Relaxed structures: MgZnO2

The crystal structure of MgZnO2 was changed from P-6m2 to P3m1 or R-3m. The composition was held, and the atoms and the lattice relaxed within each structure's symmetry.

MgZnO2 (P-6m2), relaxed in r2SCAN (VASP):
{"group": "P-6m2", "cell": {"a": 3.472, "c": 4.276}, "sites": [["Mg", "1a", 0, 0, 0], ["O", "1b", 0, 0, 0.5], ["O", "1c", "1/3", "2/3", 0], ["Zn", "1d", "1/3", "2/3", 0.5]]}

MgZnO2 (P-6m2), relaxed in AM05 (Quantum ESPRESSO):
{"group": "P-6m2", "cell": {"a": 3.479, "c": 4.294}, "sites": [["Mg", "1a", 0, 0, 0], ["O", "1b", 0, 0, 0.5], ["O", "1c", "1/3", "2/3", 0], ["Zn", "1d", "1/3", "2/3", 0.5]]}

MgZnO2 (P3m1), relaxed in AM05 (Quantum ESPRESSO):
{"group": "P3m1", "cell": {"a": 3.273, "c": 5.14}, "sites": [["Mg", "1b", "1/3", "2/3", 0.4961], ["O", "1b", "1/3", "2/3", 0.8844], ["O", "1c", "2/3", "1/3", 0.3884], ["Zn", "1c", "2/3", "1/3", 0.0031]]}

MgZnO2 (R-3m), relaxed in r2SCAN (VASP):
{"group": "R-3m", "cell": {"a": 3.001, "c": 14.628}, "sites": [["Mg", "3a", 0, 0, 0], ["O", "6c", 0, 0, 0.2526], ["Zn", "3b", 0, 0, 0.5]]}

MgZnO2 (R-3m), relaxed in AM05 (Quantum ESPRESSO):
{"group": "R-3m", "cell": {"a": 3.012, "c": 14.64}, "sites": [["Mg", "3a", 0, 0, 0], ["O", "6c", 0, 0, 0.2521], ["Zn", "3b", 0, 0, 0.5]]}
